Relaxed structures from a DFT study of B on O's site in GeO2 (P3121)

They can include metastable forms and reference structures, such as a clean host or a free molecule. Learned potentials proposed many of the starting structures, and made any amorphous part.

A periodic cell (1 B, 24 Ge and 47 O atoms, net moment 1 μB), relaxed in DD-RSH-CAM:
72
Lattice="-4.9875 -8.6387 0 -9.9751 0 0 0 0 -11.3487" pbc="T T T"
Ge -8.724 -6.429 -10.977
O -3.906 -4.595 -10.946
O -1.886 -0.459 -10.785
O -6.778 -0.379 -10.839
O -9.347 -4.873 -10.689
O -7.005 -6.149 -10.623
O -13.712 -7.233 -10.089
O -6.042 -2.936 -10.051
O -11.217 -2.962 -10.003
O -9.031 -7.653 -9.82
Ge -5.054 -4.305 -9.652
Ge -12.75 -8.547 -9.51
B -6.328 -5.88 -9.511
Ge -10.29 -4.252 -9.393
Ge -2.873 -0.222 -9.383
O -8.761 -1.189 -8.951
O -3.772 -1.592 -8.944
O -11.288 -5.512 -8.826
O -11.783 -8.127 -8.157
O -4.262 -4.048 -8.123
O -9.208 -3.79 -8.146
O -6.918 -8.469 -8
Ge -6.268 -6.879 -7.673
Ge -8.64 -2.262 -7.607
Ge -11.196 -6.645 -7.536
Ge -3.656 -2.563 -7.528
O -7.034 -2.486 -7.066
O -4.663 -7.043 -7.01
O -9.609 -6.887 -6.953
O -2.038 -2.737 -6.981
O -7.079 -6.114 -6.343
O -9.54 -1.709 -6.261
O -12.131 -6.061 -6.236
O -4.519 -1.833 -6.236
Ge -8.637 -6.279 -5.671
Ge -3.77 -6.322 -5.724
Ge -1.158 -1.995 -5.702
Ge -6.146 -1.93 -5.706
O -4.31 -4.769 -5.225
O -1.784 -0.481 -5.214
O -6.696 -0.402 -5.158
O -9.173 -4.741 -5.131
O -6.265 -3.003 -4.369
O -13.663 -7.311 -4.314
O -8.654 -7.321 -4.301
O -11.155 -3.017 -4.317
Ge -5.234 -4.278 -3.863
Ge -7.634 -8.618 -3.821
Ge -12.597 -8.544 -3.783
Ge -10.111 -4.263 -3.774
O -6.176 -5.614 -3.363
O -3.671 -1.235 -3.272
O -11.003 -5.596 -3.179
O -8.621 -1.159 -3.2
O -6.538 -8.214 -2.558
O -11.516 -8.149 -2.491
O -4.266 -3.797 -2.522
O -9.164 -3.757 -2.44
Ge -6.054 -6.648 -1.968
Ge -10.859 -6.69 -1.87
Ge -3.636 -2.313 -1.942
Ge -8.607 -2.242 -1.877
O -4.395 -6.774 -1.426
O -2.047 -2.58 -1.353
O -7.024 -2.528 -1.294
O -9.245 -6.872 -1.217
O -9.556 -1.655 -0.562
O -4.517 -1.6 -0.646
O -11.787 -6.145 -0.531
Ge -13.445 -6.182 -0.104
Ge -6.089 -1.857 -0.02
Ge -1.187 -1.919 -0.023

A periodic cell (1 B, 24 Ge and 47 O atoms, charge -1), relaxed in DD-RSH-CAM:
72
Lattice="-4.9875 -8.6387 0 -9.9751 0 0 0 0 -11.3487" pbc="T T T"
O -9.301 -4.931 -10.964
O -6.832 -0.317 -10.927
O -4.008 -4.509 -10.821
O -1.698 -0.479 -10.799
O -6.982 -5.809 -10.308
O -8.823 -7.583 -10.167
O -13.75 -7.199 -10.019
O -11.073 -3.03 -10.037
O -5.999 -2.728 -9.97
Ge -10.089 -4.353 -9.566
Ge -12.741 -8.507 -9.542
Ge -5.063 -4.112 -9.476
Ge -2.765 -0.092 -9.496
B -6.323 -5.626 -9.223
O -3.671 -1.442 -8.967
O -8.685 -1.19 -8.955
O -11.162 -5.488 -8.863
O -8.999 -3.847 -8.316
O -11.739 -8.095 -8.211
O -6.88 -8.368 -8.052
O -4.136 -3.861 -8.031
Ge -8.524 -2.325 -7.671
Ge -6.243 -6.814 -7.574
Ge -11.166 -6.613 -7.575
Ge -3.527 -2.358 -7.523
O -6.924 -2.542 -7.083
O -4.626 -7.067 -6.971
O -9.577 -6.895 -7.002
O -1.929 -2.611 -6.976
O -12.124 -6.06 -6.261
O -9.407 -1.816 -6.283
O -4.445 -1.708 -6.22
O -7.044 -6.223 -6.145
Ge -3.741 -6.368 -5.683
Ge -10.998 -1.978 -5.668
Ge -6.061 -1.971 -5.705
Ge -8.662 -6.376 -5.642
O -6.686 -0.466 -5.168
O -4.383 -4.904 -5.067
O -9.225 -4.849 -5.112
O -1.636 -0.474 -5.13
O -8.765 -7.498 -4.353
O -6.204 -3.038 -4.367
O -13.685 -7.423 -4.329
O -11.097 -3.035 -4.315
Ge -10.162 -4.359 -3.76
Ge -7.662 -0.039 -3.819
Ge -2.658 -0.045 -3.808
Ge -5.327 -4.378 -3.726
O -8.628 -1.355 -3.296
O -3.611 -1.389 -3.336
O -11.179 -5.624 -3.231
O -6.448 -5.503 -3.099
O -11.708 -8.217 -2.467
O -6.696 -8.158 -2.496
O -9.163 -3.893 -2.442
O -4.297 -3.872 -2.437
Ge -11.099 -6.711 -1.884
Ge -8.575 -2.374 -1.916
Ge -3.633 -2.375 -1.935
Ge -6.542 -6.595 -1.714
O -9.512 -6.95 -1.351
O -6.996 -2.585 -1.284
O -2.047 -2.625 -1.33
O -4.884 -6.661 -1.163
O -12.12 -6.084 -0.663
O -4.521 -1.574 -0.701
O -9.509 -1.717 -0.637
Ge -8.409 -6.385 -0.051
Ge -3.73 -6.112 -0.035
Ge -11.092 -1.977 -0.039
Ge -6.088 -1.795 -0.044

A periodic cell (1 B, 24 Ge and 47 O atoms, charge -2, net moment 1 μB), relaxed in DD-RSH-CAM:
72
Lattice="-4.9875 -8.6387 0 -9.9751 0 0 0 0 -11.3487" pbc="T T T"
Ge -11.1 -1.961 -11.337
Ge -8.182 -6.238 -10.877
O -4.151 -4.66 -10.88
O -9.238 -4.812 -10.776
O -6.751 -0.374 -10.841
O -1.74 -0.493 -10.727
O -13.682 -7.282 -10.061
O -8.896 -7.653 -9.993
O -11.174 -3.038 -10.006
O -6.127 -2.887 -10.012
Ge -5.376 -4.423 -9.613
Ge -12.716 -8.574 -9.502
Ge -10.182 -4.325 -9.465
B -6.714 -5.848 -9.37
Ge -2.805 -0.16 -9.383
O -3.724 -1.555 -8.983
O -11.208 -5.561 -8.864
O -8.732 -1.215 -8.939
O -4.416 -4.038 -8.154
O -11.76 -8.162 -8.134
O -9.251 -3.807 -8.108
O -6.896 -8.49 -7.936
Ge -6.322 -6.832 -7.683
Ge -11.154 -6.664 -7.562
Ge -3.738 -2.573 -7.61
Ge -8.69 -2.281 -7.59
O -4.681 -7.021 -7.009
O -2.151 -2.784 -6.958
O -7.112 -2.475 -6.966
O -9.589 -6.932 -6.933
O -12.113 -6.068 -6.28
O -4.571 -1.805 -6.298
O -9.639 -1.724 -6.277
O -7.038 -6.239 -6.175
Ge -3.758 -6.313 -5.76
Ge -1.253 -2.028 -5.708
Ge -6.153 -1.91 -5.665
Ge -8.637 -6.329 -5.633
O -4.256 -4.746 -5.233
O -9.216 -4.794 -5.121
O -1.823 -0.523 -5.132
O -6.652 -0.383 -5.068
O -8.734 -7.369 -4.26
O -13.616 -7.263 -4.319
O -11.188 -3.067 -4.329
O -6.216 -3.011 -4.342
Ge -5.186 -4.299 -3.861
Ge -7.686 -8.629 -3.759
Ge -10.128 -4.29 -3.752
Ge -12.552 -8.461 -3.704
O -6.097 -5.66 -3.391
O -3.685 -1.285 -3.231
O -8.598 -1.089 -3.174
O -10.999 -5.573 -3.064
O -6.632 -8.176 -2.485
O -4.219 -3.841 -2.507
O -9.096 -3.707 -2.522
O -11.522 -8.063 -2.395
Ge -6.065 -6.63 -1.96
Ge -3.607 -2.359 -1.896
Ge -8.551 -2.224 -1.892
Ge -10.804 -6.629 -1.683
O -4.448 -6.857 -1.391
O -1.999 -2.582 -1.341
O -6.95 -2.458 -1.349
O -9.261 -6.849 -1.053
O -6.964 -5.838 -0.786
O -9.502 -1.696 -0.561
O -4.468 -1.669 -0.593
O -11.916 -6.016 -0.507
Ge -3.579 -6.188 -0.054
Ge -6.062 -1.859 0

A periodic cell (1 B, 24 Ge and 47 O atoms, charge -3), relaxed in DD-RSH-CAM:
72
Lattice="-4.9875 -8.6387 0 -9.9751 0 0 0 0 -11.3487" pbc="T T T"
O -4.031 -4.592 -10.871
O -6.773 -0.408 -10.884
O -9.217 -4.856 -10.678
O -1.622 -0.488 -10.701
Ge -7.838 -5.953 -10.449
O -8.678 -7.477 -10.073
O -11.245 -3.099 -10.065
O -13.585 -7.236 -10.039
O -6.017 -2.863 -10.027
Ge -12.67 -8.567 -9.515
Ge -5.199 -4.354 -9.529
Ge -10.23 -4.327 -9.436
Ge -2.676 -0.034 -9.394
B -6.473 -5.688 -9.151
O -3.686 -1.367 -8.981
O -8.709 -1.185 -8.927
O -11.275 -5.538 -8.819
O -11.662 -8.185 -8.167
O -4.172 -3.905 -8.156
O -9.393 -3.724 -8.054
O -6.847 -8.404 -7.897
Ge -6.214 -6.759 -7.627
Ge -11.133 -6.673 -7.551
Ge -3.634 -2.396 -7.615
Ge -8.693 -2.248 -7.574
O -4.571 -7.011 -7.021
O -9.512 -6.845 -7.034
O -7.1 -2.523 -7.012
O -2.065 -2.584 -6.938
O -4.565 -1.74 -6.306
O -12.051 -6.169 -6.195
O -9.563 -1.631 -6.225
O -6.94 -6.301 -6.052
Ge -3.717 -6.365 -5.711
Ge -8.587 -6.33 -5.67
Ge -6.15 -1.953 -5.707
Ge -1.176 -1.925 -5.626
O -9.18 -4.814 -5.113
O -4.23 -4.822 -5.146
O -6.76 -0.466 -5.116
O -1.743 -0.459 -4.978
O -8.845 -7.454 -4.4
O -13.784 -7.415 -4.353
O -11.169 -3.086 -4.356
O -6.195 -3.056 -4.388
Ge -10.202 -4.392 -3.787
Ge -5.207 -4.343 -3.821
Ge -7.763 -0.011 -3.781
Ge -7.769 -8.571 -3.691
O -11.211 -5.651 -3.26
O -6.211 -5.596 -3.268
O -8.729 -1.341 -3.272
O -3.693 -1.328 -3.294
O -9.224 -3.875 -2.47
O -4.231 -3.853 -2.49
O -11.866 -8.192 -2.422
O -6.731 -8.113 -2.408
Ge -10.935 -6.787 -1.91
Ge -8.607 -2.39 -1.912
Ge -3.622 -2.352 -1.927
Ge -6.236 -6.566 -1.827
O -9.374 -7.187 -1.632
O -6.99 -2.548 -1.368
O -2.011 -2.533 -1.375
O -4.622 -6.805 -1.268
O -11.948 -6.073 -0.662
O -7.202 -5.734 -0.735
O -4.502 -1.649 -0.655
O -9.494 -1.793 -0.565
Ge -3.569 -6.157 -0.054
Ge -11.106 -1.98 -0.003
Ge -6.08 -1.886 -0.049

A periodic cell (24 Ge and 48 O atoms), relaxed in DD-RSH-CAM:
72
Lattice="-4.9875 -8.6387 0 -9.9751 0 0 0 0 -11.3487" pbc="T T T"
Ge -3.638 -6.276 -11.341
Ge -1.141 -1.958 -11.346
O -9.256 -4.794 -10.786
O -4.24 -4.771 -10.783
O -6.749 -0.46 -10.804
O -1.715 -0.447 -10.777
O -8.717 -7.374 -10.023
O -13.691 -7.348 -10.002
O -11.227 -3.047 -10.021
O -6.213 -3.03 -10.004
Ge -12.695 -8.631 -9.457
Ge -7.703 -8.632 -9.456
Ge -10.226 -4.316 -9.451
Ge -5.217 -4.309 -9.448
O -11.235 -5.58 -8.884
O -6.221 -5.586 -8.903
O -8.712 -1.264 -8.902
O -3.706 -1.284 -8.919
O -11.707 -8.178 -8.125
O -6.755 -8.16 -8.104
O -9.257 -3.837 -8.116
O -4.255 -3.846 -8.102
Ge -11.124 -6.669 -7.559
Ge -6.134 -6.658 -7.563
Ge -8.64 -2.339 -7.563
Ge -3.644 -2.338 -7.563
O -9.505 -6.863 -7.03
O -4.524 -6.88 -7.021
O -7.039 -2.58 -7.001
O -2.046 -2.567 -6.991
O -12.003 -6.093 -6.2
O -7.013 -6.052 -6.216
O -9.526 -1.717 -6.229
O -4.545 -1.707 -6.245
Ge -8.625 -6.273 -5.677
Ge -3.643 -6.295 -5.667
Ge -6.14 -1.959 -5.675
Ge -1.149 -1.955 -5.66
O -9.223 -4.77 -5.114
O -4.228 -4.784 -5.109
O -6.742 -0.458 -5.111
O -1.738 -0.448 -5.097
O -13.731 -7.38 -4.338
O -8.726 -7.358 -4.348
O -11.201 -3.036 -4.328
O -6.204 -3.036 -4.338
Ge -7.719 -8.621 -3.775
Ge -10.204 -4.315 -3.778
Ge -5.207 -4.31 -3.779
Ge -7.727 -0.003 -3.779
O -11.205 -5.596 -3.236
O -6.215 -5.581 -3.227
O -8.711 -1.295 -3.232
O -3.729 -1.267 -3.235
O -11.761 -8.164 -2.432
O -6.766 -8.147 -2.426
O -9.24 -3.863 -2.428
O -4.241 -3.843 -2.437
Ge -11.127 -6.664 -1.893
Ge -6.141 -6.648 -1.882
Ge -8.624 -2.358 -1.885
Ge -3.64 -2.334 -1.892
O -9.518 -6.902 -1.343
O -4.538 -6.881 -1.325
O -7.016 -2.583 -1.338
O -2.03 -2.542 -1.346
O -12.009 -6.045 -0.552
O -7.038 -6.03 -0.551
O -4.529 -1.725 -0.554
O -9.505 -1.749 -0.541
Ge -8.641 -6.288 -0.002
Ge -6.133 -1.963 0.001

A periodic cell (1 B, 24 Ge and 47 O atoms, charge -3), relaxed in HSE06:
72
Lattice="-4.9875 -8.6387 0 -9.9751 0 0 0 0 -11.3487" pbc="T T T"
O -4.025 -4.555 -10.896
O -6.771 -0.367 -10.915
O -9.222 -4.8 -10.723
O -1.632 -0.422 -10.746
Ge -7.852 -5.944 -10.457
O -8.755 -7.46 -10.061
O -13.627 -7.221 -10.011
O -11.283 -3.051 -10.022
O -6.068 -2.851 -9.985
Ge -12.687 -8.573 -9.515
Ge -5.211 -4.364 -9.526
Ge -10.248 -4.318 -9.444
Ge -2.708 -0.024 -9.403
B -6.481 -5.708 -9.162
O -3.727 -1.386 -9.013
O -8.745 -1.222 -8.959
O -11.314 -5.564 -8.865
O -11.67 -8.231 -8.132
O -4.173 -3.945 -8.12
O -9.391 -3.78 -8.015
O -6.855 -8.43 -7.884
Ge -6.201 -6.765 -7.632
Ge -11.123 -6.682 -7.558
Ge -3.624 -2.404 -7.614
Ge -8.682 -2.273 -7.568
O -4.524 -7.035 -7.052
O -9.465 -6.848 -7.084
O -7.055 -2.561 -7.04
O -2.022 -2.608 -6.965
O -4.524 -1.706 -6.273
O -12.003 -6.136 -6.164
O -9.522 -1.615 -6.19
O -6.901 -6.266 -6.032
Ge -8.575 -6.303 -5.679
Ge -3.702 -6.346 -5.714
Ge -6.139 -1.936 -5.704
Ge -1.172 -1.908 -5.619
O -4.23 -4.77 -5.183
O -9.184 -4.76 -5.143
O -6.766 -0.418 -5.145
O -1.756 -0.411 -5.003
O -8.891 -7.429 -4.394
O -13.818 -7.381 -4.318
O -11.214 -3.062 -4.313
O -6.234 -3.029 -4.349
Ge -10.223 -4.393 -3.782
Ge -5.225 -4.346 -3.822
Ge -7.782 -0.008 -3.773
Ge -7.804 -8.567 -3.681
O -11.245 -5.677 -3.274
O -6.249 -5.628 -3.306
O -8.768 -1.368 -3.301
O -3.738 -1.357 -3.32
O -4.231 -3.908 -2.457
O -11.874 -8.24 -2.379
O -6.723 -8.168 -2.38
O -9.227 -3.928 -2.428
Ge -10.909 -6.812 -1.903
Ge -8.596 -2.408 -1.909
Ge -3.611 -2.376 -1.922
Ge -6.223 -6.586 -1.831
O -9.328 -7.226 -1.653
O -6.946 -2.574 -1.398
O -1.965 -2.558 -1.406
O -4.576 -6.835 -1.305
O -7.181 -5.699 -0.746
O -11.891 -6.061 -0.621
O -4.454 -1.639 -0.613
O -9.45 -1.769 -0.531
Ge -3.55 -6.148 -0.058
Ge -11.098 -1.952 -0.003
Ge -6.07 -1.882 -0.042

A periodic cell (1 B, 24 Ge and 47 O atoms, charge +3), relaxed in r2SCAN:
72
Lattice="-4.9875 -8.6387 0 -9.9751 0 0 0 0 -11.3487" pbc="T T T"
Ge -11.042 -2.011 -11.332
O -4.082 -4.628 -10.948
O -6.792 -0.472 -10.939
O -1.731 -0.44 -10.927
O -9.055 -4.71 -10.772
O -8.815 -7.335 -10.008
O -13.804 -7.239 -9.928
O -6.252 -3.112 -9.891
O -11.089 -2.985 -9.816
Ge -12.679 -8.614 -9.545
Ge -7.692 -8.603 -9.542
Ge -10.154 -4.412 -9.455
Ge -5.098 -4.399 -9.514
O -8.89 -1.181 -9.008
O -3.699 -1.241 -8.881
O -11.191 -5.648 -8.825
Ge -5.294 -6.681 -8.573
O -6.498 -7.94 -8.402
O -11.704 -8.35 -8.114
O -4.153 -3.957 -8.089
O -8.98 -3.821 -7.959
Ge -3.544 -2.391 -7.572
Ge -11.071 -6.822 -7.492
Ge -8.843 -1.993 -7.502
O -4.32 -7.05 -7.17
B -7.834 -4.13 -7.151
O -9.405 -7.077 -7.005
O -1.882 -2.602 -7.025
O -7.244 -2.814 -6.919
O -7.391 -5.28 -6.645
O -4.508 -1.795 -6.214
O -11.889 -6.145 -6.097
O -9.543 -1.53 -6.015
Ge -13.6 -6.322 -5.709
Ge -8.713 -6.151 -5.676
Ge -6.093 -2.041 -5.57
Ge -1.26 -1.874 -5.537
O -4.317 -4.769 -5.263
O -6.875 -0.509 -5.298
O -9.496 -4.637 -5.218
O -1.971 -0.313 -5.23
O -13.838 -7.392 -4.328
O -8.653 -7.094 -4.21
O -6.323 -3.129 -4.242
O -11.38 -2.901 -4.127
Ge -5.187 -4.405 -3.759
Ge -7.782 -0.053 -3.816
Ge -7.801 -8.572 -3.724
Ge -10.367 -4.287 -3.705
O -6.242 -5.721 -3.281
O -8.773 -1.394 -3.275
O -11.398 -5.625 -3.223
O -3.848 -1.271 -3.22
O -11.636 -8.333 -2.509
O -6.7 -8.333 -2.372
O -9.256 -4.007 -2.368
O -4.154 -3.976 -2.411
Ge -11.047 -6.78 -1.939
Ge -6.057 -6.777 -1.886
Ge -8.574 -2.457 -1.882
Ge -3.583 -2.395 -1.865
O -9.347 -6.934 -1.493
O -4.362 -7.009 -1.427
O -6.911 -2.774 -1.389
O -1.943 -2.757 -1.315
O -9.368 -1.777 -0.454
O -11.794 -6.242 -0.405
O -6.829 -6.132 -0.415
O -4.431 -1.785 -0.431
Ge -8.555 -6.296 -0.061
Ge -13.512 -6.211 -0.115
Ge -6.107 -2.064 0

A periodic cell (1 B, 24 Ge and 47 O atoms, atomic moments summing to 0.7 μB), relaxed in r2SCAN:
72
Lattice="-4.9875 -8.6387 0 -9.9751 0 0 0 0 -11.3487" pbc="T T T"
Ge -8.846 -6.422 -10.992
O -3.882 -4.498 -10.992
O -6.795 -0.302 -10.916
O -9.374 -4.773 -10.77
O -1.878 -0.357 -10.845
O -7.083 -6.112 -10.61
O -13.763 -7.179 -10.041
O -6.132 -2.914 -9.971
O -11.283 -2.88 -9.928
O -9.148 -7.654 -9.784
B -6.335 -5.887 -9.554
Ge -5.062 -4.312 -9.64
Ge -12.778 -8.552 -9.509
Ge -10.325 -4.234 -9.379
Ge -2.904 -0.235 -9.4
O -3.837 -1.648 -8.991
O -8.816 -1.258 -9.011
O -11.336 -5.588 -8.907
O -11.784 -8.233 -8.09
O -4.24 -4.138 -8.059
O -9.184 -3.893 -8.082
O -6.92 -8.528 -7.967
Ge -6.271 -6.869 -7.704
Ge -8.588 -2.303 -7.599
Ge -11.166 -6.686 -7.526
Ge -3.622 -2.59 -7.504
O -4.586 -7.073 -7.109
O -6.918 -2.557 -7.118
O -9.506 -6.922 -7.01
O -1.932 -2.763 -7.032
O -6.965 -6.09 -6.25
O -12.056 -6.011 -6.178
O -4.415 -1.769 -6.158
O -9.426 -1.665 -6.187
Ge -3.773 -6.282 -5.764
Ge -6.109 -1.897 -5.694
Ge -1.121 -1.927 -5.701
Ge -8.606 -6.241 -5.649
O -4.316 -4.672 -5.272
O -1.768 -0.358 -5.252
O -9.195 -4.644 -5.193
O -6.712 -0.307 -5.241
O -13.781 -7.267 -4.287
O -6.325 -2.936 -4.282
O -8.739 -7.27 -4.213
O -11.235 -2.928 -4.247
Ge -7.665 -8.61 -3.791
Ge -12.676 -8.548 -3.818
Ge -5.272 -4.281 -3.84
Ge -10.174 -4.247 -3.779
O -6.261 -5.661 -3.386
O -11.13 -5.641 -3.287
O -3.75 -1.284 -3.321
O -8.715 -1.243 -3.297
O -6.538 -8.299 -2.466
O -11.569 -8.249 -2.46
O -9.195 -3.869 -2.365
O -4.261 -3.901 -2.439
Ge -10.873 -6.726 -1.93
Ge -6.039 -6.666 -1.911
Ge -8.573 -2.293 -1.893
Ge -3.614 -2.348 -1.923
O -4.288 -6.835 -1.489
O -6.923 -2.593 -1.37
O -1.949 -2.62 -1.409
O -9.201 -6.926 -1.299
O -4.43 -1.567 -0.562
O -11.688 -6.103 -0.488
O -9.448 -1.615 -0.506
Ge -13.406 -6.144 -0.107
Ge -1.146 -1.876 -0.029
Ge -6.077 -1.847 -0.009
